Relaxed structures: Na2Mn2PAs

In Na2Mn2PAs, one P atom in 4 was replaced by O or Sb. All runs used one cell of 24 atoms, in which the atoms and the lattice relaxed.

Na2Mn2PAs (P4mm), spin-polarized, relaxed in PBEsol (Quantum ESPRESSO):
{"group": "P4mm", "cell": {"a": 3.756, "c": 7.162}, "sites": [["As", "1b", 0.5, 0.5, 0.1977], ["Mn", "2c", 0, 0.5, 0.9914], ["Na", "1a", 0, 0, 0.3588], ["Na", "1b", 0.5, 0.5, 0.6487], ["P", "1a", 0, 0, 0.8121]]}

O substituting for P in Na2Mn2PAs (P4mm), 1 in 4, spin-polarized, relaxed in PBEsol (Quantum ESPRESSO):
{"group": "I4mm", "cell": {"a": 7.391, "c": 14.968}, "sites": [["As", "8c", 0.2475, 0.2475, 0.6542], ["Mn", "8d", 0, 0.2455, 0.2565], ["Mn", "8d", 0, 0.2522, 0.7558], ["Na", "2a", 0, 0, 0.0695], ["Na", "2a", 0, 0, 0.579], ["Na", "4b", 0, 0.5, 0.0723], ["Na", "8c", 0.2483, 0.2483, 0.4251], ["O", "2a", 0, 0, 0.3054], ["P", "2a", 0, 0, 0.8443], ["P", "4b", 0, 0.5, 0.3455]]}

Sb substituting for P in Na2Mn2PAs (P4mm), 1 in 4, spin-polarized, relaxed in PBEsol (Quantum ESPRESSO):
{"group": "I4mm", "cell": {"a": 7.575, "c": 14.76}, "sites": [["As", "8c", 0.2477, 0.2477, 0.1519], ["Mn", "8d", 0, 0.2537, 0.7504], ["Mn", "8d", 0, 0.2546, 0.2525], ["Na", "2a", 0, 0, 0.0795], ["Na", "2a", 0, 0, 0.5784], ["Na", "4b", 0, 0.5, 0.0709], ["Na", "8c", 0.2336, 0.2336, 0.9251], ["P", "2a", 0, 0, 0.8316], ["P", "4b", 0, 0.5, 0.3405], ["Sb", "2a", 0, 0, 0.3681]]}
